Relaxed structures: Sc2InS

Films of Sc2InS with (11-20) faces were cut to different thicknesses. Each has the bulk's composition, and bare surfaces. Indices refer to the conventional cell of the ordered crystal (R-3m). The in-plane lattice was held at the bulk's, and all atoms relaxed.

The (11-20) surface of Sc2InS (R-3m), 3.5 Å film, relaxed in r2SCAN:
8
Lattice="7.831 -0.0138 0 -1.6193 5.9721 0 0 0 14.763" pbc="T T F"
In -0.81 2.986 6.353
S 3.916 -0.007 6.505
Sc 1.815 1.418 6.767
Sc 4.396 4.541 6.767
Sc 5.206 1.555 7.996
Sc 1.006 4.404 7.996
S 3.106 2.979 8.258
In 0 0 8.41

The (11-20) surface of Sc2InS (R-3m), 3.5 Å film, relaxed in PBEsol:
8
Lattice="7.7801 0.0006 0 -1.598 5.8935 0 0 0 14.763" pbc="T T F"
S 3.89 0 6.25
Sc 1.996 1.613 6.741
Sc 4.187 4.281 6.741
In -0.799 2.947 6.79
In 0 0 7.973
Sc 4.986 1.334 8.022
Sc 1.197 4.56 8.022
S 3.091 2.947 8.513

The (11-20) surface of Sc2InS (R-3m), 3.5 Å film, relaxed in r2SCAN+D3(BJ):
8
Lattice="7.7953 -0.0082 0 -1.6077 5.9296 0 0 0 14.763" pbc="T T F"
In -0.804 2.965 6.323
S 3.898 -0.004 6.509
Sc 1.796 1.399 6.76
Sc 4.391 4.522 6.76
Sc 5.195 1.557 8.003
Sc 0.992 4.364 8.003
S 3.094 2.961 8.254
In 0 0 8.44

The (11-20) surface of Sc2InS (R-3m), 5.3 Å film, relaxed in r2SCAN:
12
Lattice="7.831 -0.0138 0 -1.6193 5.9721 0 0 0 16.5259" pbc="T T F"
S 3.916 -0.007 6.298
Sc 1.913 1.513 6.658
In -0.81 2.986 6.674
Sc 4.299 4.445 6.658
In 0 0 8.263
Sc 4.988 1.286 8.263
S 3.106 2.979 8.263
Sc 1.223 4.673 8.263
Sc 1.913 1.513 9.868
In -0.81 2.986 9.852
Sc 4.299 4.445 9.868
S 3.916 -0.007 10.228

The (11-20) surface of Sc2InS (R-3m), 5.3 Å film, relaxed in PBEsol:
12
Lattice="7.7801 0.0006 0 -1.598 5.8935 0 0 0 16.5259" pbc="T T F"
S 3.89 0 6.307
Sc 1.921 1.502 6.669
In -0.799 2.947 6.688
Sc 4.261 4.392 6.669
In 0 0 8.263
Sc 4.944 1.276 8.263
S 3.091 2.947 8.263
Sc 1.239 4.618 8.263
In -0.799 2.947 9.838
Sc 1.921 1.502 9.857
Sc 4.261 4.392 9.857
S 3.89 0 10.219

The (11-20) surface of Sc2InS (R-3m), 5.3 Å film, relaxed in r2SCAN+D3(BJ):
12
Lattice="7.7953 -0.0082 0 -1.6077 5.9296 0 0 0 16.5259" pbc="T T F"
S 3.898 -0.004 6.292
Sc 1.901 1.507 6.653
In -0.804 2.965 6.671
Sc 4.286 4.415 6.653
In 0 0 8.263
Sc 4.969 1.279 8.263
S 3.094 2.961 8.263
Sc 1.218 4.642 8.263
Sc 1.901 1.507 9.873
In -0.804 2.965 9.855
Sc 4.286 4.415 9.873
S 3.898 -0.004 10.234

The (11-20) surface of Sc2InS (R-3m), 7.1 Å film, relaxed in r2SCAN:
16
Lattice="7.831 -0.0138 0 -1.6193 5.9721 0 0 0 18.2889" pbc="T T F"
S 3.916 -0.007 6.24
Sc 1.844 1.424 6.702
In -0.81 2.986 6.683
Sc 4.367 4.534 6.702
Sc 4.973 1.303 8.199
S 3.106 2.979 8.172
Sc 1.239 4.656 8.199
In 0 0 8.454
In -0.81 2.986 9.835
S 3.916 -0.007 10.117
Sc 2.049 1.669 10.09
Sc 4.163 4.289 10.09
In 0 0 11.606
Sc 5.177 1.548 11.587
Sc 1.035 4.41 11.587
S 3.106 2.979 12.048

The (11-20) surface of Sc2InS (R-3m), 7.1 Å film, relaxed in PBEsol:
16
Lattice="7.7801 0.0006 0 -1.598 5.8935 0 0 0 18.2889" pbc="T T F"
S 3.89 0 6.266
Sc 1.861 1.426 6.716
In -0.799 2.947 6.731
Sc 4.321 4.468 6.716
Sc 4.938 1.295 8.214
S 3.091 2.947 8.197
Sc 1.244 4.599 8.214
In 0 0 8.438
In -0.799 2.947 9.851
S 3.89 0 10.091
Sc 2.043 1.652 10.075
Sc 4.139 4.242 10.075
In 0 0 11.558
Sc 5.12 1.521 11.572
Sc 1.062 4.373 11.572
S 3.091 2.947 12.023

The (11-20) surface of Sc2InS (R-3m), 7.1 Å film, relaxed in r2SCAN+D3(BJ):
16
Lattice="7.7953 -0.0082 0 -1.6077 5.9296 0 0 0 18.2889" pbc="T T F"
S 3.898 -0.004 6.236
Sc 1.831 1.416 6.701
In -0.804 2.965 6.678
Sc 4.357 4.506 6.701
Sc 4.955 1.295 8.2
S 3.094 2.961 8.174
Sc 1.232 4.626 8.2
In 0 0 8.462
In -0.804 2.965 9.827
S 3.898 -0.004 10.115
Sc 2.036 1.662 10.089
Sc 4.151 4.26 10.089
In 0 0 11.611
Sc 5.16 1.541 11.588
Sc 1.027 4.38 11.588
S 3.094 2.961 12.053
